Cd3Zn2SeTe2S2 (Pm)

Cd3Zn2SeTe2S2 was derived from Cd3Zn2SeTe4 (R3m; itself made from CdTe by substitution) by replacing 50% of the Te by S in an ordered pattern.

How was it computed?
Structure relaxed by PBEsol in the program VASP. Also run on that structure: the hybrid HSE06 (VASP).

Computing times, on virtual CPUs of a shared Intel Xeon server
Method | k-points | One run
PBEsol (VASP) | 5×3×1 | not given
r2SCAN (GPAW) | 5×3×1 | 40 min on 8 CPUs
Hartree-Fock (VASP) | 3×2×1 | not given
HSE06 (VASP) | 3×2×1 | not given
One run is the wall time to compute the 20-atom cell from scratch, at fixed geometry with those k-points, plus any analysis of its bands, orbitals and charges, which differs between methods.

Spin-orbit coupling is left out of the properties listed below, though the crystal holds Te. The formation energy's elemental references include the S8 molecule.

What does the calculation predict?
Property | Method and value
Band gap (eV) | PBEsol gives 0.42, HSE06 gives 1.45
Formation energy (eV/atom) | PBEsol gives −0.492
Volume per atom (Å³) | PBEsol gives 26.63

In PBEsol the gap is direct in this ordered cell; the valence edge is mainly Te p. Hartree-Fock typically makes a semiconductor's gap 5.9 eV too wide. Hartree-Fock in the program VASP disagrees on the band gap, giving 7.37 eV. TASK in the program GPAW has no result, as it didn't converge within the allowed steps.

What is known of its stability?
At 0 K, the machine-learned potential MACE-MPA-0 finds no imaginary vibration in a supercell of 40 atoms. Its PBEsol energy of mixing from Cd3Zn2SeTe4 and Cd3Zn2SeS4 in the R3m structure is +29 meV/atom.

Where are the atoms?
The crystal is monoclinic (Pm). Its primitive cell in POSCAR format:
Cd3Zn2SeTe2S2
1.0
-2.1135 -3.6606 0
-6.3058 3.6406 -0.0203
2.0603 -1.1895 -17.2967
Zn Se Cd S Te
4 2 6 4 4
Direct
0.5 0.9192 0.1913
0 0.3761 0.2037
0.5 0.1195 0.7931
0 0.5819 0.8089
0 0.8533 0.5481
0.5 0.348 0.5497
0 0.9839 0.0066
0.5 0.5197 0.9973
0 0.774 0.3964
0.5 0.3205 0.3985
0 0.2069 0.6093
0.5 0.7001 0.601
0 0.0511 0.1542
0 0.4372 0.3403
0 0.2575 0.7577
0 0.6472 0.9445
0.5 0.5506 0.1569
0.5 0.9529 0.34
0.5 0.7504 0.7601
0.5 0.15 0.9427